Relaxed structures: La3Y2LuO9

One point defect at a time was put into La3Y2LuO9: O vacancy (next to 4 La); O vacancy (next to 6 La); Y vacancy (site 2 of 2). The perfect cell has 45 atoms. Its lattice was held, and the atoms relaxed.

La3Y2LuO9 (P3m1), relaxed in r2SCAN:
{"group": "P3m1", "cell": {"a": 3.792, "c": 17.864}, "sites": [["La", "1b", "1/3", "2/3", 0.2508], ["La", "1c", "2/3", "1/3", 0.0688], ["La", "1c", "2/3", "1/3", 0.4275], ["Lu", "1c", "2/3", "1/3", 0.7485], ["O", "1a", 0, 0, 0.3405], ["O", "1a", 0, 0, 0.6751], ["O", "1a", 0, 0, 0.983], ["O", "1b", "1/3", "2/3", 0.1103], ["O", "1b", "1/3", "2/3", 0.4691], ["O", "1b", "1/3", "2/3", 0.7772], ["O", "1c", "2/3", "1/3", 0.2112], ["O", "1c", "2/3", "1/3", 0.567], ["O", "1c", "2/3", "1/3", 0.872], ["Y", "1b", "1/3", "2/3", 0.5969], ["Y", "1b", "1/3", "2/3", 0.9022]]}

La3Y2LuO9 (P3m1), relaxed in PBEsol:
{"group": "P3m1", "cell": {"a": 3.771, "c": 17.64}, "sites": [["La", "1b", "1/3", "2/3", 0.7492], ["La", "1c", "2/3", "1/3", 0.5733], ["La", "1c", "2/3", "1/3", 0.9309], ["Lu", "1c", "2/3", "1/3", 0.2517], ["O", "1a", 0, 0, 0.016], ["O", "1a", 0, 0, 0.3252], ["O", "1a", 0, 0, 0.6597], ["O", "1b", "1/3", "2/3", 0.2227], ["O", "1b", "1/3", "2/3", 0.5316], ["O", "1b", "1/3", "2/3", 0.8892], ["O", "1c", "2/3", "1/3", 0.1271], ["O", "1c", "2/3", "1/3", 0.4336], ["O", "1c", "2/3", "1/3", 0.7891], ["Y", "1b", "1/3", "2/3", 0.097], ["Y", "1b", "1/3", "2/3", 0.4036]]}

La3Y2LuO9 (P3m1), relaxed in r2SCAN+D3(BJ)-ATM:
{"group": "P3m1", "cell": {"a": 3.787, "c": 17.781}, "sites": [["La", "1b", "1/3", "2/3", 0.5726], ["La", "1b", "1/3", "2/3", 0.9314], ["La", "1c", "2/3", "1/3", 0.749], ["Lu", "1b", "1/3", "2/3", 0.2518], ["O", "1a", 0, 0, 0.0171], ["O", "1a", 0, 0, 0.3249], ["O", "1a", 0, 0, 0.6595], ["O", "1b", "1/3", "2/3", 0.1279], ["O", "1b", "1/3", "2/3", 0.4327], ["O", "1b", "1/3", "2/3", 0.7889], ["O", "1c", "2/3", "1/3", 0.2231], ["O", "1c", "2/3", "1/3", 0.5309], ["O", "1c", "2/3", "1/3", 0.8898], ["Y", "1c", "2/3", "1/3", 0.0977], ["Y", "1c", "2/3", "1/3", 0.4028]]}

A neutral O vacancy (next to 4 La) in La3Y2LuO9 (P3m1), 45-atom cell, relaxed in r2SCAN:
{"group": "P31m", "cell": {"a": 6.569, "c": 17.864}, "sites": [["La", "1a", 0, 0, 0.2583], ["La", "2b", "1/3", "2/3", 0.2488], ["La", "3c", 0, 0.665, 0.428], ["La", "3c", 0, 0.6659, 0.0697], ["Lu", "3c", 0, 0.6669, 0.7493], ["O", "1a", 0, 0, 0.4681], ["O", "1a", 0, 0, 0.7769], ["O", "2b", "1/3", "2/3", 0.1112], ["O", "2b", "1/3", "2/3", 0.4695], ["O", "2b", "1/3", "2/3", 0.7776], ["O", "3c", 0, 0.3347, 0.6748], ["O", "3c", 0, 0.3413, 0.9829], ["O", "3c", 0, 0.3424, 0.3387], ["O", "3c", 0, 0.6672, 0.5666], ["O", "3c", 0, 0.6686, 0.8723], ["O", "3c", 0, 0.6767, 0.2076], ["Y", "1a", 0, 0, 0.5971], ["Y", "1a", 0, 0, 0.9034], ["Y", "2b", "1/3", "2/3", 0.5978], ["Y", "2b", "1/3", "2/3", 0.9031]]}

A neutral O vacancy (next to 4 La) in La3Y2LuO9 (P3m1), 45-atom cell, relaxed in PBEsol:
{"group": "P31m", "cell": {"a": 6.531, "c": 17.64}, "sites": [["La", "1a", 0, 0, 0.7394], ["La", "2b", "1/3", "2/3", 0.7519], ["La", "3c", 0, 0.3349, 0.5726], ["La", "3c", 0, 0.3351, 0.9305], ["Lu", "3c", 0, 0.3336, 0.2508], ["O", "1a", 0, 0, 0.2234], ["O", "1a", 0, 0, 0.5319], ["O", "2b", "1/3", "2/3", 0.2219], ["O", "2b", "1/3", "2/3", 0.531], ["O", "2b", "1/3", "2/3", 0.8887], ["O", "3c", 0, 0.3201, 0.7939], ["O", "3c", 0, 0.3302, 0.1266], ["O", "3c", 0, 0.3327, 0.4337], ["O", "3c", 0, 0.6534, 0.0157], ["O", "3c", 0, 0.6568, 0.6621], ["O", "3c", 0, 0.6641, 0.3253], ["Y", "1a", 0, 0, 0.0961], ["Y", "1a", 0, 0, 0.4032], ["Y", "2b", "1/3", "2/3", 0.0958], ["Y", "2b", "1/3", "2/3", 0.4026]]}

A neutral O vacancy (next to 4 La) in La3Y2LuO9 (P3m1), 45-atom cell, relaxed in r2SCAN+D3(BJ)-ATM:
{"group": "P31m", "cell": {"a": 6.559, "c": 17.781}, "sites": [["La", "1a", 0, 0, 0.2585], ["La", "2b", "1/3", "2/3", 0.2488], ["La", "3c", 0, 0.6651, 0.428], ["La", "3c", 0, 0.6665, 0.0695], ["Lu", "3c", 0, 0.6672, 0.7491], ["O", "1a", 0, 0, 0.4683], ["O", "1a", 0, 0, 0.7769], ["O", "2b", "1/3", "2/3", 0.111], ["O", "2b", "1/3", "2/3", 0.4695], ["O", "2b", "1/3", "2/3", 0.7772], ["O", "3c", 0, 0.3339, 0.6748], ["O", "3c", 0, 0.3404, 0.9829], ["O", "3c", 0, 0.3427, 0.3387], ["O", "3c", 0, 0.667, 0.5669], ["O", "3c", 0, 0.6684, 0.8724], ["O", "3c", 0, 0.6769, 0.2074], ["Y", "1a", 0, 0, 0.5974], ["Y", "1a", 0, 0, 0.9037], ["Y", "2b", "1/3", "2/3", 0.598], ["Y", "2b", "1/3", "2/3", 0.9032]]}

A neutral O vacancy (next to 6 La) in La3Y2LuO9 (P3m1), 45-atom cell, relaxed in r2SCAN:
{"group": "P31m", "cell": {"a": 6.569, "c": 17.864}, "sites": [["La", "3c", 0, 0.3323, 0.0671], ["La", "3c", 0, 0.3423, 0.4301], ["La", "3c", 0, 0.6596, 0.2483], ["Lu", "3c", 0, 0.338, 0.7487], ["O", "1a", 0, 0, 0.6721], ["O", "1a", 0, 0, 0.9814], ["O", "2b", "1/3", "2/3", 0.3409], ["O", "2b", "1/3", "2/3", 0.6781], ["O", "2b", "1/3", "2/3", 0.9822], ["O", "3c", 0, 0.3274, 0.2094], ["O", "3c", 0, 0.3356, 0.8719], ["O", "3c", 0, 0.3395, 0.5692], ["O", "3c", 0, 0.6638, 0.1083], ["O", "3c", 0, 0.6704, 0.7771], ["O", "3c", 0, 0.6751, 0.4709], ["Y", "3c", 0, 0.6677, 0.9018], ["Y", "3c", 0, 0.6719, 0.5986]]}

A neutral O vacancy (next to 6 La) in La3Y2LuO9 (P3m1), 45-atom cell, relaxed in PBEsol:
{"group": "P31m", "cell": {"a": 6.531, "c": 17.64}, "sites": [["La", "3c", 0, 0.3406, 0.7518], ["La", "3c", 0, 0.6572, 0.5707], ["La", "3c", 0, 0.6678, 0.9327], ["Lu", "3c", 0, 0.6616, 0.2515], ["O", "1a", 0, 0, 0.0177], ["O", "1a", 0, 0, 0.3285], ["O", "2b", "1/3", "2/3", 0.0168], ["O", "2b", "1/3", "2/3", 0.3222], ["O", "2b", "1/3", "2/3", 0.6593], ["O", "3c", 0, 0.3245, 0.5299], ["O", "3c", 0, 0.3293, 0.2228], ["O", "3c", 0, 0.3365, 0.8912], ["O", "3c", 0, 0.6601, 0.4315], ["O", "3c", 0, 0.6643, 0.1272], ["O", "3c", 0, 0.6729, 0.7907], ["Y", "3c", 0, 0.3276, 0.4019], ["Y", "3c", 0, 0.3322, 0.0974]]}

A neutral O vacancy (next to 6 La) in La3Y2LuO9 (P3m1), 45-atom cell, relaxed in r2SCAN+D3(BJ)-ATM:
{"group": "P31m", "cell": {"a": 6.559, "c": 17.781}, "sites": [["La", "3c", 0, 0.3322, 0.0669], ["La", "3c", 0, 0.3421, 0.43], ["La", "3c", 0, 0.6596, 0.2485], ["Lu", "3c", 0, 0.3376, 0.7484], ["O", "1a", 0, 0, 0.6725], ["O", "1a", 0, 0, 0.9814], ["O", "2b", "1/3", "2/3", 0.3409], ["O", "2b", "1/3", "2/3", 0.6779], ["O", "2b", "1/3", "2/3", 0.9821], ["O", "3c", 0, 0.3274, 0.2094], ["O", "3c", 0, 0.3353, 0.872], ["O", "3c", 0, 0.3392, 0.5694], ["O", "3c", 0, 0.6638, 0.1083], ["O", "3c", 0, 0.6701, 0.7768], ["O", "3c", 0, 0.6749, 0.4709], ["Y", "3c", 0, 0.6676, 0.9019], ["Y", "3c", 0, 0.6715, 0.5989]]}

A neutral Y vacancy (site 2 of 2) in La3Y2LuO9 (P3m1), 45-atom cell, spin-polarized, relaxed in r2SCAN:
{"group": "P31m", "cell": {"a": 6.569, "c": 17.864}, "sites": [["La", "1a", 0, 0, 0.253], ["La", "2b", "1/3", "2/3", 0.2497], ["La", "3c", 0, 0.6666, 0.4268], ["La", "3c", 0, 0.6678, 0.0679], ["Lu", "3c", 0, 0.6607, 0.7519], ["O", "1a", 0, 0, 0.1106], ["O", "1a", 0, 0, 0.4676], ["O", "1a", 0, 0, 0.7322], ["O", "2b", "1/3", "2/3", 0.1139], ["O", "2b", "1/3", "2/3", 0.4708], ["O", "2b", "1/3", "2/3", 0.7757], ["O", "3c", 0, 0.334, 0.3427], ["O", "3c", 0, 0.3748, 0.9919], ["O", "3c", 0, 0.3833, 0.6718], ["O", "3c", 0, 0.6494, 0.8696], ["O", "3c", 0, 0.67, 0.213], ["O", "3c", 0, 0.676, 0.5681], ["Y", "1a", 0, 0, 0.5997], ["Y", "2b", "1/3", "2/3", 0.5976], ["Y", "2b", "1/3", "2/3", 0.9037]]}

A neutral Y vacancy (site 2 of 2) in La3Y2LuO9 (P3m1), 45-atom cell, spin-polarized, relaxed in PBEsol:
{"group": "P31m", "cell": {"a": 6.531, "c": 17.64}, "sites": [["La", "1a", 0, 0, 0.7468], ["La", "2b", "1/3", "2/3", 0.7501], ["La", "3c", 0, 0.3321, 0.9321], ["La", "3c", 0, 0.3336, 0.5737], ["Lu", "3c", 0, 0.3385, 0.2484], ["O", "1a", 0, 0, 0.2672], ["O", "1a", 0, 0, 0.5333], ["O", "1a", 0, 0, 0.8883], ["O", "2b", "1/3", "2/3", 0.2246], ["O", "2b", "1/3", "2/3", 0.5299], ["O", "2b", "1/3", "2/3", 0.8855], ["O", "3c", 0, 0.3241, 0.4328], ["O", "3c", 0, 0.3299, 0.7872], ["O", "3c", 0, 0.3513, 0.1297], ["O", "3c", 0, 0.6192, 0.3282], ["O", "3c", 0, 0.6261, 0.0068], ["O", "3c", 0, 0.6659, 0.6577], ["Y", "1a", 0, 0, 0.4007], ["Y", "2b", "1/3", "2/3", 0.0955], ["Y", "2b", "1/3", "2/3", 0.4025]]}

A neutral Y vacancy (site 2 of 2) in La3Y2LuO9 (P3m1), 45-atom cell, spin-polarized, relaxed in r2SCAN+D3(BJ)-ATM:
{"group": "P31m", "cell": {"a": 6.559, "c": 17.781}, "sites": [["La", "1a", 0, 0, 0.253], ["La", "2b", "1/3", "2/3", 0.2497], ["La", "3c", 0, 0.6665, 0.4267], ["La", "3c", 0, 0.6682, 0.0674], ["Lu", "3c", 0, 0.6614, 0.7519], ["O", "1a", 0, 0, 0.1106], ["O", "1a", 0, 0, 0.4677], ["O", "1a", 0, 0, 0.733], ["O", "2b", "1/3", "2/3", 0.1135], ["O", "2b", "1/3", "2/3", 0.4708], ["O", "2b", "1/3", "2/3", 0.7757], ["O", "3c", 0, 0.3341, 0.3426], ["O", "3c", 0, 0.3738, 0.9916], ["O", "3c", 0, 0.3809, 0.6721], ["O", "3c", 0, 0.651, 0.87], ["O", "3c", 0, 0.67, 0.2127], ["O", "3c", 0, 0.6755, 0.5684], ["Y", "1a", 0, 0, 0.5999], ["Y", "2b", "1/3", "2/3", 0.598], ["Y", "2b", "1/3", "2/3", 0.9039]]}
